Relaxed structures: Ge3Sb2SeTe5

In Ge3Sb2SeTe5, every Sb atom was replaced by Sc or Bi. Each began in the structure of Ge3Sb2SeTe5, and the atoms and the lattice relaxed within its symmetry.

Ge3Sb2SeTe5 (R3m), relaxed in rVV10 (our DFT code):
{"group": "R3m", "cell": {"a": 4.26, "c": 64.348}, "sites": [["Ge", "3a", 0, 0, 0.4564], ["Ge", "3a", 0, 0, 0.6477], ["Ge", "3a", 0, 0, 0.7304], ["Sb", "3a", 0, 0, 0.1864], ["Sb", "3a", 0, 0, 0.9177], ["Se", "3a", 0, 0, 0.9994], ["Te", "3a", 0, 0, 0.1005], ["Te", "3a", 0, 0, 0.2786], ["Te", "3a", 0, 0, 0.3749], ["Te", "3a", 0, 0, 0.5519], ["Te", "3a", 0, 0, 0.8253]]}

Ge3Sb2SeTe5 (R3m), relaxed in vdW-DF3-opt1 (Quantum ESPRESSO):
{"group": "R3m", "cell": {"a": 4.165, "c": 62.107}, "sites": [["Ge", "3a", 0, 0, 0.4563], ["Ge", "3a", 0, 0, 0.6476], ["Ge", "3a", 0, 0, 0.7313], ["Sb", "3a", 0, 0, 0.1857], ["Sb", "3a", 0, 0, 0.9182], ["Se", "3a", 0, 0, 0.9999], ["Te", "3a", 0, 0, 0.0996], ["Te", "3a", 0, 0, 0.2802], ["Te", "3a", 0, 0, 0.375], ["Te", "3a", 0, 0, 0.5518], ["Te", "3a", 0, 0, 0.8234]]}

Ge3Sb2SeTe5 (R3m), relaxed in LDA (CP2K):
{"group": "R3m", "cell": {"a": 4.129, "c": 61.261}, "sites": [["Ge", "3a", 0, 0, 0.4561], ["Ge", "3a", 0, 0, 0.6479], ["Ge", "3a", 0, 0, 0.7312], ["Sb", "3a", 0, 0, 0.1855], ["Sb", "3a", 0, 0, 0.9184], ["Se", "3a", 0, 0, 0.0003], ["Te", "3a", 0, 0, 0.0993], ["Te", "3a", 0, 0, 0.2807], ["Te", "3a", 0, 0, 0.3748], ["Te", "3a", 0, 0, 0.5518], ["Te", "3a", 0, 0, 0.823]]}

Ge3Sc2SeTe5 (R3m), relaxed in rVV10 (our DFT code):
{"group": "R3m", "cell": {"a": 4.108, "c": 65.581}, "sites": [["Ge", "3a", 0, 0, 0.2693], ["Ge", "3a", 0, 0, 0.3552], ["Ge", "3a", 0, 0, 0.541], ["Sc", "3a", 0, 0, 0.0862], ["Sc", "3a", 0, 0, 0.81], ["Se", "3a", 0, 0, 0.0024], ["Te", "3a", 0, 0, 0.1682], ["Te", "3a", 0, 0, 0.4481], ["Te", "3a", 0, 0, 0.6253], ["Te", "3a", 0, 0, 0.7279], ["Te", "3a", 0, 0, 0.8975]]}

Ge3Bi2SeTe5 (R3m), relaxed in rVV10 (our DFT code):
{"group": "R3m", "cell": {"a": 4.299, "c": 64.816}, "sites": [["Bi", "3a", 0, 0, 0.1854], ["Bi", "3a", 0, 0, 0.9187], ["Ge", "3a", 0, 0, 0.4551], ["Ge", "3a", 0, 0, 0.649], ["Ge", "3a", 0, 0, 0.7301], ["Se", "3a", 0, 0, 0.0003], ["Te", "3a", 0, 0, 0.0996], ["Te", "3a", 0, 0, 0.2805], ["Te", "3a", 0, 0, 0.375], ["Te", "3a", 0, 0, 0.5519], ["Te", "3a", 0, 0, 0.8235]]}

Ge3Bi2SeTe5 (R3m), relaxed in vdW-DF3-opt1 (Quantum ESPRESSO):
{"group": "R3m", "cell": {"a": 4.198, "c": 62.735}, "sites": [["Bi", "3a", 0, 0, 0.0807], ["Bi", "3a", 0, 0, 0.8154], ["Ge", "3a", 0, 0, 0.2691], ["Ge", "3a", 0, 0, 0.3509], ["Ge", "3a", 0, 0, 0.5452], ["Se", "3a", 0, 0, 0.999], ["Te", "3a", 0, 0, 0.1785], ["Te", "3a", 0, 0, 0.4481], ["Te", "3a", 0, 0, 0.6249], ["Te", "3a", 0, 0, 0.7177], ["Te", "3a", 0, 0, 0.9014]]}

Ge3Bi2SeTe5 (R3m), relaxed in LDA (CP2K):
{"group": "R3m", "cell": {"a": 4.16, "c": 61.853}, "sites": [["Bi", "3a", 0, 0, 0.0804], ["Bi", "3a", 0, 0, 0.8156], ["Ge", "3a", 0, 0, 0.2692], ["Ge", "3a", 0, 0, 0.3507], ["Ge", "3a", 0, 0, 0.5452], ["Se", "3a", 0, 0, 0.9987], ["Te", "3a", 0, 0, 0.179], ["Te", "3a", 0, 0, 0.4481], ["Te", "3a", 0, 0, 0.6251], ["Te", "3a", 0, 0, 0.7172], ["Te", "3a", 0, 0, 0.9017]]}
